Relaxed structures: MoTlOCl4

In MoTlOCl4, every Mo atom was replaced by Cr or W. Each began in the structure of MoTlOCl4, and the atoms and the lattice relaxed within its symmetry.

WTlOCl4 (C2/m), relaxed in rev-vdW-DF2 (VASP) (doubtful: the cells may be in different spin or electronic states, so their differences needn't come from the stated change):
{"group": "C2/m", "cell": {"a": 12.044, "b": 3.808, "c": 7.47, "beta": 109.14}, "sites": [["Cl", "4i", 0.1418, 0.5, 0.344], ["Cl", "4i", 0.1494, 0.5, 0.8016], ["O", "2c", 0, 0, 0.5], ["Tl", "2a", 0, 0, 0], ["W", "2d", 0, 0.5, 0.5]]}

CrTlOCl4 (C2), held on the lattice of MoTlOCl4, spin-polarized, relaxed in r2SCAN+rVV10 (VASP):
{"group": "C2", "cell": {"a": 11.789, "b": 4.027, "c": 7.342, "beta": 109.66}, "sites": [["Cl", "4c", 0.1343, 0.517, 0.3524], ["Cl", "4c", 0.1469, 0.5117, 0.7869], ["Cr", "2b", 0, 0.4065, 0.5], ["O", "2b", 0, 0.014, 0.5], ["Tl", "2a", 0, 0.0086, 0]]}

CrTlOCl4 (C2), held on the lattice of MoTlOCl4, spin-polarized, relaxed in rev-vdW-DF2 (VASP):
{"group": "C2", "cell": {"a": 11.877, "b": 4.01, "c": 7.395, "beta": 109.66}, "sites": [["Cl", "4c", 0.1343, 0.5166, 0.3538], ["Cl", "4c", 0.146, 0.5123, 0.7859], ["Cr", "2b", 0, 0.4065, 0.5], ["O", "2b", 0, 0.0142, 0.5], ["Tl", "2a", 0, 0.0078, 0]]}
